Tetragonal Sr2ZrSnO6 from first principles

Sr2ZrSnO6 was built from SrTiO3 (I4/mcm) by replacing Ti by Sn, then replacing 50% of the Sn by Zr in an ordered pattern, then rearranging the Zr and Sn atoms into a pattern of space group P4/mbm.

The DFT code relaxed the cell in PBE, with the DFT code's soft PAW datasets, plane waves to 420 eV, Gaussian smearing of 0.02 eV. That geometry also served for the hybrid HSE03. A copy was also relaxed with the machine-learned potential MACE-MPA-0 and r2SCAN.

Computing times, on virtual CPUs of a shared Intel Xeon (Granite Rapids) server
Method | k-points | One run
PBE | 4×4×3 | 34 s on 1 CPU
r2SCAN | 4×4×3 | 41 s on 1 CPU
HSE03 | 2×2×2 | 3 min on 1 CPU
MACE-MPA-0 | n/a | 1.1 s on 1 CPU
One run is the wall time to compute the 20-atom cell from scratch, at fixed geometry with those k-points, plus any analysis of its bands, orbitals and charges, which differs between methods.

data_Sr2ZrSnO6
_symmetry_space_group_name_H-M 'P4/mbm'
_symmetry_Int_Tables_number 127
_cell_length_a 5.79
_cell_length_b 5.79
_cell_length_c 8.315
_cell_angle_alpha 90
_cell_angle_beta 90
_cell_angle_gamma 90
loop_
_atom_site_label
_atom_site_fract_x
_atom_site_fract_y
_atom_site_fract_z
O1 0.3046 0.1954 0.5
O2 0.1919 0.3081 0
O3 0 0 0.2515
Zr1 0 0 0
Sn1 0 0 0.5
Sr1 0 0.5 0.2522

Sr has 8 O at 2.61 to 2.90 Å; Zr has 6 O at 2.09 to 2.10 Å; Sn has 6 O at 2.07 to 2.10 Å.

At 0 K, PBE finds it unstable, with imaginary vibration at the zone centre (down to 78i cm⁻¹). In PBE another ordering, of space group I4/m, lies 9 meV/atom lower.

Band gap (eV): PBE gives 2.71, HSE03 gives 4.02, r2SCAN gives 3.69
Formation energy (eV/atom): PBE gives −2.742, MACE-MPA-0 gives −2.887, r2SCAN gives −3.040
Volume per atom (Å³): PBE gives 13.94, MACE-MPA-0 gives 14.03, r2SCAN gives 13.58
Harmonic-mean electron mass (m_e): PBE gives 0.375, r2SCAN gives 0.382

In PBE the gap is nearly direct in this ordered cell; the valence edge is mainly O p; the conduction edge is mainly Sn s and O p.